Relaxed structures: HgZn3SeTe3

Hydrostatic pressure was applied to HgZn3SeTe3. The atoms and the lattice relaxed at each pressure.

HgZn3SeTe3 (R3m), relaxed in vdW-DF2 (VASP):
{"group": "R3m", "cell": {"a": 4.509, "c": 44.492}, "sites": [["Hg", "3a", 0, 0, 0.3759], ["Se", "3a", 0, 0, 0.9356], ["Te", "3a", 0, 0, 0.1908], ["Te", "3a", 0, 0, 0.4417], ["Te", "3a", 0, 0, 0.6801], ["Zn", "3a", 0, 0, 0.1291], ["Zn", "3a", 0, 0, 0.6185], ["Zn", "3a", 0, 0, 0.8783]]}

HgZn3SeTe3 (R3m), relaxed in r2SCANh (our DFT code):
{"group": "R3m", "cell": {"a": 4.316, "c": 42.528}, "sites": [["Hg", "3a", 0, 0, 0.6242], ["Se", "3a", 0, 0, 0.0639], ["Te", "3a", 0, 0, 0.3194], ["Te", "3a", 0, 0, 0.5588], ["Te", "3a", 0, 0, 0.8093], ["Zn", "3a", 0, 0, 0.1216], ["Zn", "3a", 0, 0, 0.3813], ["Zn", "3a", 0, 0, 0.8714]]}

HgZn3SeTe3 (R3m), relaxed in PBEsol+D3(BJ) (SIESTA):
{"group": "R3m", "cell": {"a": 4.276, "c": 42.106}, "sites": [["Hg", "3a", 0, 0, 0.3755], ["Se", "3a", 0, 0, 0.9368], ["Te", "3a", 0, 0, 0.191], ["Te", "3a", 0, 0, 0.441], ["Te", "3a", 0, 0, 0.6802], ["Zn", "3a", 0, 0, 0.1289], ["Zn", "3a", 0, 0, 0.6177], ["Zn", "3a", 0, 0, 0.8789]]}

HgZn3SeTe3 (R3m), at 1 GPa, relaxed in r2SCAN (our DFT code):
{"group": "R3m", "cell": {"a": 4.291, "c": 42.353}, "sites": [["Hg", "3a", 0, 0, 0.624], ["Se", "3a", 0, 0, 0.064], ["Te", "3a", 0, 0, 0.3197], ["Te", "3a", 0, 0, 0.5586], ["Te", "3a", 0, 0, 0.8093], ["Zn", "3a", 0, 0, 0.1216], ["Zn", "3a", 0, 0, 0.3816], ["Zn", "3a", 0, 0, 0.8712]]}

HgZn3SeTe3 (R3m), at 1 GPa, relaxed in PBEsol (our DFT code):
{"group": "R3m", "cell": {"a": 4.26, "c": 41.999}, "sites": [["Hg", "3a", 0, 0, 0.376], ["Se", "3a", 0, 0, 0.9362], ["Te", "3a", 0, 0, 0.1907], ["Te", "3a", 0, 0, 0.4413], ["Te", "3a", 0, 0, 0.6803], ["Zn", "3a", 0, 0, 0.1287], ["Zn", "3a", 0, 0, 0.6183], ["Zn", "3a", 0, 0, 0.8784]]}

HgZn3SeTe3 (R3m), at 1 GPa, relaxed in r2SCANh (our DFT code):
{"group": "R3m", "cell": {"a": 4.287, "c": 42.295}, "sites": [["Hg", "3a", 0, 0, 0.3759], ["Se", "3a", 0, 0, 0.9361], ["Te", "3a", 0, 0, 0.1907], ["Te", "3a", 0, 0, 0.4412], ["Te", "3a", 0, 0, 0.6805], ["Zn", "3a", 0, 0, 0.1286], ["Zn", "3a", 0, 0, 0.6185], ["Zn", "3a", 0, 0, 0.8784]]}

HgZn3SeTe3 (R3m), at 1 GPa, relaxed in HSE06 (our DFT code):
{"group": "R3m", "cell": {"a": 4.311, "c": 42.423}, "sites": [["Hg", "3a", 0, 0, 0.3757], ["Se", "3a", 0, 0, 0.9363], ["Te", "3a", 0, 0, 0.1906], ["Te", "3a", 0, 0, 0.441], ["Te", "3a", 0, 0, 0.6809], ["Zn", "3a", 0, 0, 0.1284], ["Zn", "3a", 0, 0, 0.6187], ["Zn", "3a", 0, 0, 0.8784]]}

HgZn3SeTe3 (R3m), at 2 GPa, relaxed in r2SCAN (our DFT code):
{"group": "R3m", "cell": {"a": 4.263, "c": 42.138}, "sites": [["Hg", "3a", 0, 0, 0.6238], ["Se", "3a", 0, 0, 0.0639], ["Te", "3a", 0, 0, 0.3199], ["Te", "3a", 0, 0, 0.5586], ["Te", "3a", 0, 0, 0.8093], ["Zn", "3a", 0, 0, 0.1216], ["Zn", "3a", 0, 0, 0.3817], ["Zn", "3a", 0, 0, 0.8712]]}

HgZn3SeTe3 (R3m), at 2 GPa, relaxed in PBEsol (our DFT code):
{"group": "R3m", "cell": {"a": 4.233, "c": 41.788}, "sites": [["Hg", "3a", 0, 0, 0.3761], ["Se", "3a", 0, 0, 0.9363], ["Te", "3a", 0, 0, 0.1908], ["Te", "3a", 0, 0, 0.4414], ["Te", "3a", 0, 0, 0.6802], ["Zn", "3a", 0, 0, 0.1288], ["Zn", "3a", 0, 0, 0.6181], ["Zn", "3a", 0, 0, 0.8784]]}

HgZn3SeTe3 (R3m), at 2 GPa, relaxed in r2SCANh (our DFT code):
{"group": "R3m", "cell": {"a": 4.26, "c": 42.083}, "sites": [["Hg", "3a", 0, 0, 0.6239], ["Se", "3a", 0, 0, 0.0638], ["Te", "3a", 0, 0, 0.3197], ["Te", "3a", 0, 0, 0.5587], ["Te", "3a", 0, 0, 0.8093], ["Zn", "3a", 0, 0, 0.1216], ["Zn", "3a", 0, 0, 0.3816], ["Zn", "3a", 0, 0, 0.8713]]}

HgZn3SeTe3 (R3m), at 2 GPa, relaxed in HSE06 (our DFT code):
{"group": "R3m", "cell": {"a": 4.282, "c": 42.195}, "sites": [["Hg", "3a", 0, 0, 0.3758], ["Se", "3a", 0, 0, 0.9363], ["Te", "3a", 0, 0, 0.1906], ["Te", "3a", 0, 0, 0.441], ["Te", "3a", 0, 0, 0.6807], ["Zn", "3a", 0, 0, 0.1285], ["Zn", "3a", 0, 0, 0.6186], ["Zn", "3a", 0, 0, 0.8784]]}

HgZn3SeTe3 (R3m), at 3 GPa, relaxed in r2SCAN (our DFT code):
{"group": "R3m", "cell": {"a": 4.238, "c": 41.94}, "sites": [["Hg", "3a", 0, 0, 0.6237], ["Se", "3a", 0, 0, 0.0639], ["Te", "3a", 0, 0, 0.32], ["Te", "3a", 0, 0, 0.5585], ["Te", "3a", 0, 0, 0.8093], ["Zn", "3a", 0, 0, 0.1216], ["Zn", "3a", 0, 0, 0.3819], ["Zn", "3a", 0, 0, 0.8711]]}

HgZn3SeTe3 (R3m), at 3 GPa, relaxed in PBEsol (our DFT code):
{"group": "R3m", "cell": {"a": 4.208, "c": 41.594}, "sites": [["Hg", "3a", 0, 0, 0.6238], ["Se", "3a", 0, 0, 0.0637], ["Te", "3a", 0, 0, 0.32], ["Te", "3a", 0, 0, 0.5586], ["Te", "3a", 0, 0, 0.8092], ["Zn", "3a", 0, 0, 0.1215], ["Zn", "3a", 0, 0, 0.382], ["Zn", "3a", 0, 0, 0.8712]]}

HgZn3SeTe3 (R3m), at 3 GPa, relaxed in vdW-DF2 (VASP):
{"group": "R3m", "cell": {"a": 4.389, "c": 43.55}, "sites": [["Hg", "3a", 0, 0, 0.3764], ["Se", "3a", 0, 0, 0.9358], ["Te", "3a", 0, 0, 0.1908], ["Te", "3a", 0, 0, 0.4418], ["Te", "3a", 0, 0, 0.6797], ["Zn", "3a", 0, 0, 0.1292], ["Zn", "3a", 0, 0, 0.6181], ["Zn", "3a", 0, 0, 0.8783]]}

HgZn3SeTe3 (R3m), at 3 GPa, relaxed in r2SCANh (our DFT code):
{"group": "R3m", "cell": {"a": 4.235, "c": 41.888}, "sites": [["Hg", "3a", 0, 0, 0.3762], ["Se", "3a", 0, 0, 0.9362], ["Te", "3a", 0, 0, 0.1907], ["Te", "3a", 0, 0, 0.4413], ["Te", "3a", 0, 0, 0.6802], ["Zn", "3a", 0, 0, 0.1287], ["Zn", "3a", 0, 0, 0.6183], ["Zn", "3a", 0, 0, 0.8785]]}

HgZn3SeTe3 (R3m), at 3 GPa, relaxed in HSE06 (our DFT code):
{"group": "R3m", "cell": {"a": 4.256, "c": 41.986}, "sites": [["Hg", "3a", 0, 0, 0.6241], ["Se", "3a", 0, 0, 0.0636], ["Te", "3a", 0, 0, 0.3194], ["Te", "3a", 0, 0, 0.5589], ["Te", "3a", 0, 0, 0.8093], ["Zn", "3a", 0, 0, 0.1215], ["Zn", "3a", 0, 0, 0.3816], ["Zn", "3a", 0, 0, 0.8715]]}

HgZn3SeTe3 (R3m), at 3 GPa, relaxed in PBEsol+D3(BJ) (SIESTA):
{"group": "R3m", "cell": {"a": 4.203, "c": 41.519}, "sites": [["Hg", "3a", 0, 0, 0.3758], ["Se", "3a", 0, 0, 0.9369], ["Te", "3a", 0, 0, 0.1911], ["Te", "3a", 0, 0, 0.4412], ["Te", "3a", 0, 0, 0.6797], ["Zn", "3a", 0, 0, 0.1291], ["Zn", "3a", 0, 0, 0.6172], ["Zn", "3a", 0, 0, 0.879]]}
